Relaxed structures: YGa3

In YGa3, every Y atom was replaced by La, Tb, Er or Lu. Each began in the structure of YGa3, and the atoms and the lattice relaxed within its symmetry.

LaGa3 (I4/mmm), relaxed in r2SCAN (our DFT code):
{"group": "I4/mmm", "cell": {"a": 7.463, "c": 12.471}, "sites": [["Ga", "8i", 0, 0.3205, 0], ["Ga", "16m", 0.1801, 0.1801, 0.3879], ["La", "4d", 0, 0.5, 0.25], ["La", "4e", 0, 0, 0.1762]]}

LaGa3 (I4/mmm), relaxed in PBEsol (VASP):
{"group": "I4/mmm", "cell": {"a": 7.378, "c": 12.35}, "sites": [["Ga", "8i", 0, 0.3193, 0], ["Ga", "16m", 0.1814, 0.1814, 0.3848], ["La", "4d", 0, 0.5, 0.25], ["La", "4e", 0, 0, 0.1749]]}

LuGa3 (I4/mmm), relaxed in PBEsol (VASP):
{"group": "I4/mmm", "cell": {"a": 7.256, "c": 11.095}, "sites": [["Ga", "8i", 0, 0.3191, 0], ["Ga", "16m", 0.1865, 0.1865, 0.3673], ["Lu", "4d", 0, 0.5, 0.25], ["Lu", "4e", 0, 0, 0.166]]}

LaGa3 (I4/mmm), held on the lattice of YGa3, relaxed in r2SCAN (our DFT code):
{"group": "I4/mmm", "cell": {"a": 7.385, "c": 11.465}, "sites": [["Ga", "8i", 0, 0.3307, 0], ["Ga", "16m", 0.1807, 0.1807, 0.3835], ["La", "4d", 0, 0.5, 0.25], ["La", "4e", 0, 0, 0.1683]]}

LaGa3 (I4/mmm), held on the lattice of YGa3, relaxed in PBEsol (VASP):
{"group": "I4/mmm", "cell": {"a": 7.317, "c": 11.387}, "sites": [["Ga", "8i", 0, 0.3287, 0], ["Ga", "16m", 0.1817, 0.1817, 0.3814], ["La", "4d", 0, 0.5, 0.25], ["La", "4e", 0, 0, 0.1681]]}
